Relaxed structures: K3CrH6

Films of K3CrH6 with (110) faces were cut to different thicknesses. Each has the bulk's composition, and bare surfaces. Indices refer to the conventional cell of the ordered crystal (Fm-3m). The in-plane lattice was held at the bulk's, and all atoms relaxed.

The (110) surface of K3CrH6 (Fm-3m), 5.9 Å film, spin-polarized, relaxed in HSE06:
20
Lattice="6.0199 0 0 0 8.5134 0 0 0 18.4063" pbc="T T F"
H 1.735 0 6.887
H 4.285 0 6.887
K 3.01 4.257 7.236
K 0 1.755 7.921
K 0 6.758 7.921
Cr 3.01 0 8.04
H 3.01 1.76 7.97
H 3.01 6.754 7.97
H 1.225 4.257 9.055
H 4.795 4.257 9.055
H 1.785 0 9.351
H 4.235 0 9.351
H 0 2.497 10.436
Cr 0 4.257 10.367
H 0 6.016 10.436
K 3.01 2.501 10.485
K 3.01 6.012 10.485
K 0 0 11.17
H 1.275 4.257 11.519
H 4.745 4.257 11.519

The (110) surface of K3CrH6 (Fm-3m), 5.9 Å film, spin-polarized, relaxed in PBEsol:
20
Lattice="5.9446 0 0 0 8.4069 0 0 0 18.4063" pbc="T T F"
H 1.707 0 6.924
H 4.237 0 6.924
K 2.972 4.203 7.239
K 0 1.743 7.939
K 0 6.664 7.939
H 2.972 1.739 7.965
H 2.972 6.668 7.965
Cr 2.972 0 8.065
H 1.212 4.203 9.047
H 4.733 4.203 9.047
H 1.76 0 9.359
H 4.184 0 9.359
Cr 0 4.203 10.342
H 0 2.465 10.442
H 0 5.942 10.442
K 2.972 2.461 10.467
K 2.972 5.946 10.467
K 0 0 11.167
H 1.265 4.203 11.483
H 4.68 4.203 11.483

The (110) surface of K3CrH6 (Fm-3m), 5.9 Å film, spin-polarized, relaxed in r2SCAN:
20
Lattice="5.9945 0 0 0 8.4775 0 0 0 18.4063" pbc="T T F"
H 1.727 0 6.882
H 4.268 0 6.882
K 2.997 4.239 7.217
K 0 1.753 7.929
K 0 6.725 7.929
Cr 2.997 0 8.035
H 2.997 1.755 7.965
H 2.997 6.723 7.965
H 1.225 4.239 9.062
H 4.769 4.239 9.062
H 1.772 0 9.344
H 4.222 0 9.344
H 0 2.484 10.441
Cr 0 4.239 10.371
H 0 5.993 10.441
K 2.997 2.486 10.477
K 2.997 5.991 10.477
K 0 0 11.189
H 1.27 4.239 11.524
H 4.724 4.239 11.524

The (110) surface of K3CrH6 (Fm-3m), 8.9 Å film, spin-polarized, relaxed in HSE06:
30
Lattice="6.0199 0 0 0 8.5134 0 0 0 21.3786" pbc="T T F"
H 1.711 0 6.625
H 4.309 0 6.625
K 3.01 4.257 7.576
K 0 1.754 7.738
K 0 6.759 7.738
Cr 3.01 0 7.762
H 3.01 1.764 7.812
H 3.01 6.75 7.812
H 1.78 0 9.008
H 4.24 0 9.008
H 1.221 4.257 9.419
H 4.798 4.257 9.419
K 0 0 10.689
K 3.01 2.119 10.689
H 0 2.52 10.689
Cr 0 4.257 10.689
H 0 5.994 10.689
K 3.01 6.395 10.689
H 1.221 4.257 11.959
H 4.798 4.257 11.959
H 1.78 0 12.371
H 4.24 0 12.371
Cr 3.01 0 13.617
K 0 1.754 13.641
H 3.01 1.764 13.567
H 3.01 6.75 13.567
K 0 6.759 13.641
K 3.01 4.257 13.803
H 1.711 0 14.754
H 4.309 0 14.754

The (110) surface of K3CrH6 (Fm-3m), 8.9 Å film, spin-polarized, relaxed in PBEsol:
30
Lattice="5.9446 0 0 0 8.4069 0 0 0 21.3786" pbc="T T F"
H 1.67 0 6.688
H 4.275 0 6.688
K 2.972 4.203 7.593
Cr 2.972 0 7.802
K 0 1.75 7.793
K 0 6.657 7.793
H 2.972 1.741 7.865
H 2.972 6.666 7.865
H 1.767 0 9.042
H 4.178 0 9.042
H 1.208 4.203 9.432
H 4.737 4.203 9.432
K 0 0 10.689
K 2.972 2.092 10.689
H 0 2.484 10.689
Cr 0 4.203 10.689
H 0 5.923 10.689
K 2.972 6.315 10.689
H 1.208 4.203 11.946
H 4.737 4.203 11.946
H 1.767 0 12.337
H 4.178 0 12.337
H 2.972 1.741 13.514
H 2.972 6.666 13.514
Cr 2.972 0 13.577
K 0 1.75 13.586
K 0 6.657 13.586
K 2.972 4.203 13.786
H 1.67 0 14.69
H 4.275 0 14.69

The (110) surface of K3CrH6 (Fm-3m), 8.9 Å film, spin-polarized, relaxed in r2SCAN:
30
Lattice="5.9945 0 0 0 8.4775 0 0 0 21.3786" pbc="T T F"
H 1.697 0 6.646
H 4.297 0 6.646
K 2.997 4.239 7.541
Cr 2.997 0 7.779
K 0 1.762 7.783
H 2.997 1.757 7.839
K 0 6.716 7.783
H 2.997 6.72 7.839
H 1.776 0 9.024
H 4.219 0 9.024
H 1.221 4.239 9.421
H 4.774 4.239 9.421
K 0 0 10.689
K 2.997 2.116 10.689
H 0 2.506 10.689
Cr 0 4.239 10.689
H 0 5.971 10.689
K 2.997 6.362 10.689
H 1.221 4.239 11.958
H 4.774 4.239 11.958
H 1.776 0 12.354
H 4.219 0 12.354
H 2.997 1.757 13.54
H 2.997 6.72 13.54
Cr 2.997 0 13.6
K 0 1.762 13.596
K 0 6.716 13.596
K 2.997 4.239 13.838
H 1.697 0 14.733
H 4.297 0 14.733

The (110) surface of K3CrH6 (Fm-3m), 11.9 Å film, spin-polarized, relaxed in HSE06:
40
Lattice="6.0199 0 0 0 8.5134 0 0 0 24.3509" pbc="T T F"
H 1.724 0 6.66
H 4.296 0 6.66
K 3.01 4.257 7.298
Cr 3.01 0 7.804
K 0 1.749 7.773
H 3.01 1.763 7.815
K 0 6.764 7.773
H 3.01 6.75 7.815
H 1.777 0 9.082
H 4.243 0 9.082
H 1.215 4.257 9.112
H 4.805 4.257 9.112
H 0 2.515 10.424
Cr 0 4.257 10.387
H 0 5.999 10.424
K 3.01 2.182 10.489
K 3.01 6.331 10.489
K 0 0 10.929
H 1.254 4.257 11.596
H 4.766 4.257 11.596
H 1.756 0 12.755
H 4.264 0 12.755
K 3.01 4.257 13.422
H 3.01 1.742 13.927
K 0 2.075 13.862
K 0 6.439 13.862
H 3.01 6.771 13.927
Cr 3.01 0 13.964
H 1.795 0 15.239
H 4.225 0 15.239
H 1.233 4.257 15.269
H 4.787 4.257 15.269
H 0 2.494 16.536
Cr 0 4.257 16.547
H 0 6.02 16.536
K 3.01 2.507 16.578
K 3.01 6.006 16.578
K 0 0 17.053
H 1.286 4.257 17.69
H 4.734 4.257 17.69

The (110) surface of K3CrH6 (Fm-3m), 11.9 Å film, spin-polarized, relaxed in PBEsol:
40
Lattice="5.9446 0 0 0 8.4069 0 0 0 24.3509" pbc="T T F"
H 1.691 0 6.712
H 4.254 0 6.712
K 2.972 4.203 7.293
Cr 2.972 0 7.84
K 0 1.737 7.809
H 2.972 1.742 7.838
K 0 6.67 7.809
H 2.972 6.665 7.838
H 1.755 0 9.106
H 4.19 0 9.106
H 1.199 4.203 9.113
H 4.746 4.203 9.113
H 0 2.479 10.427
Cr 0 4.203 10.38
H 0 5.928 10.427
K 2.972 2.167 10.484
K 2.972 6.24 10.484
K 0 0 10.948
H 1.253 4.203 11.564
H 4.691 4.203 11.564
H 1.719 0 12.787
H 4.226 0 12.787
K 2.972 4.203 13.403
H 2.972 1.725 13.924
K 0 2.037 13.866
K 0 6.37 13.866
H 2.972 6.682 13.924
Cr 2.972 0 13.971
H 1.774 0 15.238
H 4.171 0 15.238
H 1.218 4.203 15.245
H 4.727 4.203 15.245
H 0 2.461 16.513
K 2.972 2.466 16.542
Cr 0 4.203 16.511
H 0 5.946 16.513
K 2.972 5.941 16.542
K 0 0 17.058
H 1.281 4.203 17.639
H 4.663 4.203 17.639

The (110) surface of K3CrH6 (Fm-3m), 11.9 Å film, spin-polarized, relaxed in r2SCAN:
40
Lattice="5.9945 0 0 0 8.4775 0 0 0 24.3509" pbc="T T F"
H 1.713 0 6.689
H 4.282 0 6.689
K 2.997 4.239 7.308
Cr 2.997 0 7.831
K 0 1.754 7.811
K 0 6.724 7.811
H 2.997 1.757 7.851
H 2.997 6.72 7.851
H 1.768 0 9.104
H 4.227 0 9.104
H 1.215 4.239 9.148
H 4.779 4.239 9.148
Cr 0 4.239 10.419
K 2.997 2.159 10.537
H 0 2.502 10.465
H 0 5.976 10.465
K 2.997 6.319 10.537
K 0 0 10.928
H 1.245 4.239 11.626
H 4.75 4.239 11.626
H 1.752 0 12.724
H 4.242 0 12.724
K 2.997 4.239 13.423
K 0 2.08 13.814
K 0 6.397 13.814
Cr 2.997 0 13.932
H 2.997 1.737 13.886
H 2.997 6.74 13.886
H 1.782 0 15.203
H 4.212 0 15.203
H 1.23 4.239 15.247
H 4.765 4.239 15.247
H 0 2.482 16.5
K 2.997 2.485 16.54
Cr 0 4.239 16.52
H 0 5.996 16.5
K 2.997 5.992 16.54
K 0 0 17.043
H 1.285 4.239 17.662
H 4.71 4.239 17.662
